Monoclinic B2AlInPAs3 from first principles

This crystal was derived from Ga2Al2PAs3 (Cm; itself made from AlAs by substitution) by replacing Ga by B, then replacing 50% of the Al by In in an ordered pattern.

We optimised the atoms and lattice with plane-wave r2SCAN in our DFT code, keeping the symmetry. For comparison we relaxed it with the hybrid HSE06 (our DFT code) and PBEsol (our DFT code).

Computing times, on virtual CPUs of a shared AMD EPYC server
Method | k-points | One run
r2SCAN (our DFT code) | 11×7×11 | 2.8 min on 2 CPUs
PBEsol (our DFT code) | 11×7×11 | 2.4 min on 1 CPU
LAK (VASP) | 11×7×11 | not given
TASK (VASP) | 11×7×11 | not given
HSE06 (our DFT code) | 10×7×10 | 67 s on 12 CPUs
M06-SX (VASP) | 4×3×4 | not given
One run is the wall time to compute the 8-atom cell from scratch, at fixed geometry with those k-points, plus any analysis of its bands, orbitals and charges, which differs between methods. Semilocal runs correct the energies, forces and stresses of M06-SX (VASP) for a coarse k-mesh, and a single run's time leaves them out.

The formation energy's elemental references include orthorhombic P.

Band gap (eV): r2SCAN gives 0.39, HSE06 gives 0.72, PBEsol gives 0.00
Formation energy (eV/atom): r2SCAN gives −0.025, HSE06 gives −0.010, PBEsol gives 0.079
Volume per atom (Å³): r2SCAN gives 18.80, HSE06 gives 18.66, PBEsol gives 18.49
Harmonic-mean electron mass (m_e): HSE06 gives 0.260
Harmonic-mean hole mass (m_e): r2SCAN gives 0.23, HSE06 gives 0.26

In r2SCAN the valence edge is mainly As p and P p. TASK in the program VASP disagrees on the harmonic-mean electron mass, giving 0.146 m_e. The cohesive energies that follow leave out zero-point motion and spin-orbit coupling. Auxiliary-field quantum Monte Carlo (AFQMC, in our DFT code with VASP) gives a cohesive energy of 3.87 ± 0.07 eV/atom at the r2SCAN geometry, while PBEsol gives 4.17, r2SCAN gives 3.82, Hartree-Fock gives 2.07 and the RPA on Hartree-Fock's orbitals gives 3.46.

At 0 K, r2SCAN finds no imaginary vibration at the zone centre. Its r2SCAN energy of mixing from B2Al2PAs3 and B2In2PAs3 in the Cm structure is +5 meV/atom.

The crystal is monoclinic (Cm). Its primitive cell in extended XYZ format, in Å:
8
Lattice="0 3.7106 0 -2.9816 0 5.6749 4.1 -1.8553 5.7919" pbc="T T T"
In 0.734 0 5.302
Al -0.646 1.855 8.048
P 1.277 1.855 6.804
B 1.538 0 10.474
B 3.056 1.855 7.657
As -0.268 0 9.447
As -1.507 0 4.049
As 0.081 1.855 1.227

Al has 3 As at 2.35 to 2.53 and 1 P at 2.29 Å; In has 2 As at 2.50 to 2.57 and 2 P at 2.45 Å.